Relaxed structures from a DFT study of interstitial H in AlAs (F-43m)

They can include metastable forms and reference structures, such as a clean host or a free molecule. Learned potentials proposed many of the starting structures, and made any amorphous part.

A periodic cell (Al27As27H, charge -1), relaxed in r2SCAN:
55
Lattice="-8.5181 0 8.5181 0 8.5181 8.5181 -8.5181 8.5181 0" pbc="T T T"
Al -2.964 2.958 0.164
H -4 4.192 1.518
Al -3.114 5.32 2.543
Al -5.648 2.835 2.815
Al -5.678 8.482 2.842
Al -8.481 11.305 2.848
As -4.303 4.181 4.347
As -7.093 7.063 4.274
As -9.933 9.909 4.267
Al -0.079 5.679 5.612
Al -5.678 5.639 5.71
Al -8.512 8.486 5.691
Al -2.808 8.455 5.654
Al -11.364 11.307 5.709
Al -5.673 11.331 5.688
As -7.093 4.209 7.094
As -9.926 7.061 7.111
As -4.257 7.069 7.108
As -12.794 9.884 7.098
As -7.089 9.909 7.114
As -9.939 12.742 7.102
Al -8.462 5.651 8.509
Al -11.359 8.488 8.518
Al -5.668 8.477 8.534
Al -0.05 8.514 8.486
Al -14.2 11.31 8.527
Al -8.52 11.329 8.531
Al -11.364 14.154 8.525
Al -5.709 14.183 8.5
As -9.793 4.209 9.91
As -12.822 7.111 9.891
As -15.619 9.881 9.936
As -9.941 9.903 9.94
As -12.784 12.738 9.947
As -7.111 12.757 9.939
As -9.939 15.58 9.943
As -7.091 7.076 9.951
As -4.267 9.856 9.973
Al -8.578 8.431 11.392
Al -11.364 11.314 11.366
Al -14.204 14.156 11.368
Al -8.519 14.162 11.364
Al -11.353 16.984 11.375
As -10.091 6.96 12.65
As -12.788 9.901 12.786
As -7.143 9.906 12.758
As -15.621 12.743 12.795
As -9.94 12.746 12.781
As -12.784 15.583 12.791
Al -5.728 8.488 14.184
Al -8.553 11.288 14.222
Al -11.354 14.167 14.197
As -12.797 12.783 15.594
As -15.684 15.592 15.585
As -10.034 9.956 15.656

A periodic cell (Al27As27H, charge +1), relaxed in HSE06:
55
Lattice="-8.5181 0 8.5181 0 8.5181 8.5181 -8.5181 8.5181 0" pbc="T T T"
Al -5.666 5.664 0.005
Al -5.667 2.842 2.843
Al -8.494 5.669 2.839
Al -5.554 8.424 2.898
Al -0.253 3.106 3.09
As -4.235 4.256 4.256
As -7.073 7.086 4.261
As -9.941 9.897 4.28
Al -5.664 0.005 5.664
Al -8.495 2.839 5.667
Al -11.336 5.675 5.668
Al -5.65 5.668 5.682
Al -8.466 8.509 5.692
Al -2.825 8.511 5.685
Al -5.663 11.338 5.698
Al -11.332 11.365 5.682
As -7.076 4.251 7.094
As -9.905 7.089 7.082
As -4.241 7.096 7.1
As -12.716 9.913 7.064
As -7.082 9.941 7.112
As -9.921 12.786 7.109
Al -5.559 2.872 8.432
Al -8.469 5.694 8.504
Al -11.303 8.511 8.509
Al -5.661 8.51 8.514
Al -0.073 8.483 8.484
Al -2.862 11.341 8.505
Al -8.503 11.36 8.523
Al -11.348 14.196 8.525
As -15.369 9.735 9.757
As -9.953 4.29 9.881
As -12.722 7.073 9.91
As -7.085 7.112 9.938
As -9.914 9.939 9.936
As -4.262 9.942 9.936
As -7.082 12.777 9.939
As -12.758 12.778 9.954
As -9.936 15.61 9.961
H -15.899 10.761 10.746
Al -5.667 5.696 11.342
Al -2.858 8.514 11.342
Al -11.339 5.683 11.369
Al -8.503 8.522 11.361
Al -11.325 11.353 11.354
As -9.918 7.105 12.782
As -7.082 9.941 12.773
As -12.746 9.951 12.784
As -15.579 12.829 12.832
As -9.916 12.779 12.774
As -12.767 15.612 12.778
Al -17.029 14.237 14.242
As -9.934 9.961 15.605
As -12.766 12.788 15.604
As -15.584 15.645 15.644

A periodic cell (Al27As27H, net moment 1 μB), relaxed in HSE06:
55
Lattice="-8.5181 0 8.5181 0 8.5181 8.5181 -8.5181 8.5181 0" pbc="T T T"
Al -8.486 5.689 2.839
Al -11.338 8.534 2.845
Al -5.652 2.853 2.852
Al -0.238 3.059 3.102
As -4.242 4.276 4.274
As -7.08 7.13 4.253
As -9.994 9.937 4.349
Al -8.483 2.845 5.675
Al -11.323 5.681 5.676
Al -5.661 5.703 5.676
Al -14.167 8.516 5.681
Al -8.492 8.534 5.696
Al -11.364 11.372 5.72
As -7.077 4.282 7.093
As -9.908 7.102 7.101
As -4.229 7.11 7.101
As -12.742 9.931 7.094
As -7.073 9.951 7.112
As -9.92 12.794 7.113
Al -11.33 2.831 8.522
Al -5.587 2.881 8.452
Al -14.16 5.663 8.513
Al -8.482 5.697 8.525
Al -11.329 8.518 8.521
Al -5.645 8.526 8.519
Al -8.497 11.371 8.525
Al -11.323 14.22 8.533
As -15.296 9.688 9.641
As -9.95 4.31 9.918
As -12.715 7.059 9.928
As -7.07 7.121 9.942
As -9.911 9.944 9.937
As -4.238 9.952 9.946
As -12.745 12.797 9.945
As -7.069 12.786 9.941
As -9.899 15.648 9.948
H -16.401 10.456 10.718
Al -11.334 5.682 11.373
Al -14.094 8.457 11.357
Al -8.494 8.529 11.365
Al -11.324 11.364 11.354
Al -14.172 14.214 11.353
As -9.909 7.109 12.782
As -12.747 9.947 12.77
As -7.065 9.942 12.781
As -15.567 12.818 12.813
As -9.904 12.786 12.775
As -12.747 15.621 12.777
Al -11.329 8.525 14.196
Al -14.169 11.349 14.203
Al -17.018 14.193 14.2
As -9.902 9.946 15.613
As -12.737 12.772 15.609
As -15.575 15.573 15.581
Al -17.004 16.972 16.955

A periodic cell (Al27As27H, charge -1), relaxed in HSE06:
55
Lattice="-8.5181 0 8.5181 0 8.5181 8.5181 -8.5181 8.5181 0" pbc="T T T"
Al -2.865 2.88 0.017
Al -5.708 5.702 0.031
Al -2.831 0.093 2.834
Al -8.518 5.702 2.842
Al -5.695 2.852 2.853
Al -0.017 2.88 2.865
Al -2.852 5.696 2.853
Al -5.689 8.545 2.86
As -4.273 4.277 4.275
As -7.114 7.125 4.275
As -9.925 9.968 4.288
Al -5.714 0.092 5.718
Al -8.532 2.878 5.685
Al -2.851 2.852 5.698
Al -5.694 5.696 5.697
Al -0.028 5.699 5.709
Al -8.589 8.468 5.733
Al -2.859 8.544 5.689
Al -5.719 11.348 5.721
As -10.057 6.973 7.007
As -7.119 4.291 7.121
As -4.272 7.124 7.116
As -7.128 9.879 7.134
As -12.777 9.966 7.142
As -9.941 12.784 7.124
Al -8.534 0.042 8.534
Al -5.683 2.878 8.532
Al -2.839 5.699 8.519
Al -8.528 5.76 8.538
Al -11.333 8.465 8.477
Al -8.531 11.322 8.535
Al -5.73 8.462 8.596
As -9.946 4.292 9.946
As -9.931 9.876 9.938
As -4.287 9.967 9.927
As -12.73 12.769 9.912
As -7.122 12.786 9.945
As -12.793 7.125 9.953
As -15.627 9.981 9.959
As -9.952 15.655 9.952
As -6.994 6.963 10.071
Al -8.469 8.46 11.336
Al -11.342 11.343 11.344
Al -13.912 14.002 11.67
As -9.914 12.773 12.734
As -9.951 7.123 12.794
As -12.791 9.967 12.792
As -7.14 9.966 12.78
H -12.792 13.075 12.791
As -12.788 15.849 12.797
As -15.671 12.77 12.852
Al -11.65 14.021 13.934
As -9.959 9.981 15.626
As -15.634 15.656 15.634
As -12.851 12.776 15.672

A periodic cell (Al27As27H, net moment 1 μB), relaxed in HSE06:
55
Lattice="-8.5181 0 8.5181 0 8.5181 8.5181 -8.5181 8.5181 0" pbc="T T T"
Al -0.017 0.008 0.016
Al -2.854 2.842 0.013
Al -5.697 5.678 0.026
Al -2.816 0.041 2.817
Al -5.693 2.84 2.857
Al -0.013 2.842 2.854
Al -8.52 5.677 2.85
Al -2.854 5.675 2.854
Al -5.691 8.519 2.858
As -4.273 4.259 4.274
As -7.111 7.099 4.274
As -9.94 9.944 4.283
Al -5.729 0.038 5.731
Al -8.536 2.844 5.692
Al -2.856 2.838 5.694
Al -5.694 5.674 5.694
Al -0.027 5.677 5.699
Al -8.543 8.494 5.704
Al -2.857 8.519 5.691
Al -5.703 11.343 5.703
As -7.114 4.258 7.113
As -9.971 7.061 7.093
As -4.273 7.099 7.11
As -12.784 9.942 7.127
As -7.117 9.913 7.119
As -9.947 12.767 7.117
Al -5.693 2.843 8.535
Al -8.528 5.678 8.539
Al -2.848 5.676 8.519
Al -11.363 8.492 8.523
Al -5.702 8.492 8.545
Al -8.533 11.331 8.535
As -4.284 9.944 9.941
As -12.766 12.767 9.935
As -7.117 12.77 9.947
As -9.947 15.613 9.947
As -9.953 4.258 9.953
As -12.793 7.1 9.956
As -7.081 7.058 9.985
As -15.628 9.943 9.954
As -9.948 9.91 9.95
Al -8.52 8.491 11.365
Al -11.363 11.344 11.364
Al -14.148 14.13 11.438
As -9.956 7.099 12.793
As -12.792 9.943 12.791
As -7.125 9.943 12.784
As -15.65 12.766 12.817
As -9.94 12.772 12.771
H -12.798 13.491 12.777
As -12.787 15.724 12.795
Al -11.427 14.144 14.16
As -9.955 9.945 15.628
As -12.815 12.769 15.646
As -15.639 15.616 15.639

A periodic cell (Al27As27H, charge +1), relaxed in DD-RSH-CAM:
55
Lattice="-8.5181 0 8.5181 0 8.5181 8.5181 -8.5181 8.5181 0" pbc="T T T"
Al -5.666 5.664 0.005
Al -5.667 2.842 2.843
Al -8.494 5.669 2.839
Al -5.556 8.426 2.898
Al -0.25 3.103 3.086
As -4.234 4.256 4.257
As -7.073 7.086 4.261
As -9.94 9.896 4.279
Al -5.664 0.005 5.665
Al -8.495 2.839 5.667
Al -11.336 5.675 5.668
Al -5.65 5.668 5.682
Al -8.465 8.509 5.692
Al -2.825 8.511 5.685
Al -5.663 11.337 5.698
Al -11.331 11.364 5.681
As -7.076 4.251 7.093
As -9.905 7.09 7.082
As -4.241 7.096 7.1
As -12.716 9.914 7.064
As -7.082 9.941 7.112
As -9.921 12.786 7.108
Al -14.079 11.389 8.434
Al -8.468 5.694 8.504
Al -11.303 8.511 8.509
Al -5.661 8.51 8.514
Al -0.072 8.486 8.487
Al -2.862 11.34 8.505
Al -8.503 11.361 8.523
Al -11.348 14.196 8.525
As -15.372 9.739 9.762
As -9.953 4.29 9.879
As -12.723 7.074 9.91
As -7.085 7.113 9.938
As -9.914 9.939 9.936
As -4.263 9.942 9.936
As -7.082 12.777 9.939
As -12.758 12.778 9.954
As -9.936 15.61 9.961
H -15.9 10.76 10.746
Al -5.667 5.695 11.342
Al -2.858 8.514 11.342
Al -11.338 5.682 11.368
Al -8.503 8.522 11.361
Al -11.325 11.353 11.354
As -9.918 7.105 12.782
As -7.082 9.941 12.773
As -12.746 9.951 12.784
As -15.578 12.828 12.831
As -9.916 12.779 12.774
As -12.767 15.612 12.778
Al -17.028 14.237 14.242
As -9.934 9.961 15.605
As -12.766 12.788 15.604
As -15.585 15.647 15.645

A periodic cell (Al27As27H, net moment 1 μB), relaxed in DD-RSH-CAM:
55
Lattice="-8.5181 0 8.5181 0 8.5181 8.5181 -8.5181 8.5181 0" pbc="T T T"
Al -8.486 5.688 2.839
Al -11.338 8.534 2.845
Al -5.652 2.853 2.853
Al -0.234 3.056 3.098
As -4.241 4.276 4.275
As -7.081 7.13 4.253
As -9.991 9.937 4.347
Al -8.483 2.845 5.674
Al -11.323 5.681 5.676
Al -5.661 5.703 5.675
Al -14.168 8.516 5.682
Al -8.491 8.534 5.696
Al -11.363 11.37 5.72
As -7.077 4.283 7.092
As -9.909 7.103 7.101
As -4.229 7.11 7.101
As -12.745 9.932 7.097
As -7.073 9.951 7.113
As -9.92 12.794 7.112
Al -11.33 2.83 8.522
Al -5.59 2.884 8.455
Al -14.16 5.663 8.513
Al -8.482 5.698 8.525
Al -11.33 8.517 8.521
Al -5.645 8.526 8.519
Al -8.498 11.371 8.525
Al -11.323 14.219 8.533
As -15.303 9.694 9.647
As -9.949 4.309 9.916
As -12.717 7.061 9.929
As -7.07 7.121 9.942
As -9.911 9.944 9.936
As -4.239 9.952 9.946
As -12.744 12.798 9.946
As -7.069 12.786 9.941
As -9.899 15.648 9.949
H -16.396 10.451 10.712
Al -11.333 5.681 11.373
Al -14.096 8.459 11.36
Al -8.494 8.529 11.365
Al -11.324 11.364 11.354
Al -14.172 14.214 11.352
As -9.909 7.109 12.781
As -12.746 9.948 12.771
As -7.065 9.942 12.781
As -15.565 12.817 12.812
As -9.904 12.786 12.774
As -12.747 15.621 12.777
Al -11.329 8.525 14.196
Al -14.168 11.348 14.204
Al -17.017 14.191 14.199
As -9.902 9.947 15.612
As -12.737 12.772 15.609
As -15.577 15.575 15.582
Al -17.006 16.973 16.957

A periodic cell (Al27As27H, charge -1), relaxed in DD-RSH-CAM:
55
Lattice="-8.5181 0 8.5181 0 8.5181 8.5181 -8.5181 8.5181 0" pbc="T T T"
Al -2.865 2.88 0.017
Al -5.708 5.702 0.031
Al -2.831 0.093 2.834
Al -8.518 5.702 2.842
Al -5.695 2.852 2.853
Al -0.017 2.88 2.865
Al -2.852 5.696 2.853
Al -5.689 8.545 2.86
As -4.273 4.277 4.275
As -7.114 7.125 4.275
As -9.925 9.968 4.288
Al -5.714 0.092 5.718
Al -8.532 2.878 5.685
Al -2.851 2.852 5.698
Al -5.694 5.696 5.697
Al -0.028 5.699 5.709
Al -8.589 8.468 5.733
Al -2.859 8.544 5.689
Al -5.719 11.348 5.721
As -10.057 6.973 7.007
As -7.119 4.291 7.121
As -4.272 7.124 7.116
As -7.128 9.879 7.134
As -12.777 9.966 7.142
As -9.941 12.784 7.124
Al -8.534 0.042 8.534
Al -5.683 2.878 8.532
Al -2.839 5.699 8.519
Al -8.528 5.76 8.538
Al -11.333 8.465 8.477
Al -8.531 11.322 8.535
Al -5.73 8.462 8.596
As -9.946 4.292 9.946
As -9.931 9.876 9.938
As -4.287 9.967 9.927
As -12.73 12.769 9.912
As -7.122 12.786 9.945
As -12.793 7.125 9.953
As -15.627 9.981 9.959
As -9.952 15.655 9.952
As -6.994 6.963 10.071
Al -8.469 8.46 11.336
Al -11.342 11.343 11.344
Al -13.912 14.002 11.67
As -9.914 12.773 12.734
As -9.951 7.123 12.794
As -12.791 9.967 12.792
As -7.14 9.966 12.78
H -12.792 13.075 12.791
As -12.788 15.849 12.797
As -15.671 12.77 12.852
Al -11.65 14.021 13.934
As -9.959 9.981 15.626
As -15.634 15.656 15.634
As -12.851 12.776 15.672

A periodic cell (Al27As27H, net moment 1 μB), relaxed in DD-RSH-CAM:
55
Lattice="-8.5181 0 8.5181 0 8.5181 8.5181 -8.5181 8.5181 0" pbc="T T T"
Al -0.017 0.007 0.016
Al -2.854 2.843 0.012
Al -5.697 5.678 0.026
Al -2.817 0.04 2.818
Al -5.693 2.84 2.857
Al -0.012 2.842 2.854
Al -8.521 5.677 2.85
Al -2.854 5.675 2.854
Al -5.691 8.518 2.858
As -4.273 4.259 4.274
As -7.111 7.099 4.274
As -9.94 9.945 4.282
Al -5.729 0.038 5.73
Al -8.536 2.844 5.692
Al -2.856 2.837 5.694
Al -5.694 5.674 5.694
Al -0.027 5.677 5.699
Al -8.543 8.494 5.703
Al -2.857 8.519 5.691
Al -5.703 11.341 5.703
As -7.114 4.259 7.113
As -9.971 7.061 7.094
As -4.273 7.099 7.11
As -12.785 9.942 7.128
As -7.117 9.912 7.12
As -9.947 12.767 7.117
Al -5.693 2.844 8.536
Al -8.528 5.677 8.539
Al -2.848 5.676 8.519
Al -11.363 8.492 8.523
Al -5.702 8.492 8.545
Al -8.533 11.331 8.535
As -4.284 9.944 9.941
As -12.766 12.768 9.936
As -7.117 12.77 9.947
As -9.948 15.613 9.947
As -9.953 4.258 9.953
As -12.793 7.1 9.956
As -7.082 7.059 9.984
As -15.628 9.943 9.954
As -9.948 9.91 9.95
Al -8.52 8.491 11.366
Al -11.362 11.343 11.364
Al -14.148 14.133 11.437
As -9.956 7.099 12.793
As -12.792 9.944 12.791
As -7.125 9.943 12.784
As -15.648 12.767 12.817
As -9.942 12.773 12.771
H -12.799 13.483 12.777
As -12.787 15.723 12.795
Al -11.427 14.147 14.16
As -9.955 9.945 15.628
As -12.815 12.77 15.645
As -15.639 15.616 15.639
